Relaxed structures: Hf2ZrTiO8

Biaxial strain was applied to Hf2ZrTiO8 in the (001) plane. Positive strain is tensile. Indices refer to the conventional cell of the ordered crystal (C2/m). The atoms and the rest of the lattice relaxed, so that the only stress is the imposed one.

Hf2ZrTiO8 (C2/m), -0.75% biaxial strain in the (001) plane, relaxed in PBE (VASP):
{"group": "C2/m", "cell": {"a": 9.528, "b": 6.308, "c": 4.869, "beta": 90.07}, "sites": [["Hf", "4f", 0.25, 0.25, 0.5], ["O", "4i", 0.147, 0.5, 0.6828], ["O", "4i", 0.1512, 0, 0.7064], ["O", "8j", 0.0973, 0.2358, 0.1889], ["Ti", "2a", 0, 0, 0], ["Zr", "2b", 0, 0.5, 0]]}

Hf2ZrTiO8 (C2/m), -1.5% biaxial strain in the (001) plane, relaxed in PBE (VASP):
{"group": "C2/m", "cell": {"a": 9.456, "b": 6.26, "c": 4.913, "beta": 90.09}, "sites": [["Hf", "4f", 0.25, 0.25, 0.5], ["O", "4i", 0.145, 0.5, 0.6804], ["O", "4i", 0.1497, 0, 0.7041], ["O", "8j", 0.099, 0.2356, 0.1865], ["Ti", "2a", 0, 0, 0], ["Zr", "2b", 0, 0.5, 0]]}

Hf2ZrTiO8 (C2/m), -2.25% biaxial strain in the (001) plane, relaxed in PBE (VASP):
{"group": "C2/m", "cell": {"a": 9.384, "b": 6.212, "c": 4.956, "beta": 90.12}, "sites": [["Hf", "4f", 0.25, 0.25, 0.5], ["O", "4i", 0.1431, 0.5, 0.6781], ["O", "4i", 0.1481, 0, 0.7018], ["O", "8j", 0.1007, 0.2355, 0.184], ["Ti", "2a", 0, 0, 0], ["Zr", "2b", 0, 0.5, 0]]}

Hf2ZrTiO8 (C2/m), -2.25% biaxial strain in the (001) plane, other dimensions held, relaxed in PBE (VASP):
{"group": "C2/m", "cell": {"a": 9.384, "b": 6.212, "c": 4.826, "beta": 90.04}, "sites": [["Hf", "4f", 0.25, 0.25, 0.5], ["O", "4i", 0.1429, 0.5, 0.677], ["O", "4i", 0.1477, 0, 0.7033], ["O", "8j", 0.1007, 0.2355, 0.1843], ["Ti", "2a", 0, 0, 0], ["Zr", "2b", 0, 0.5, 0]]}
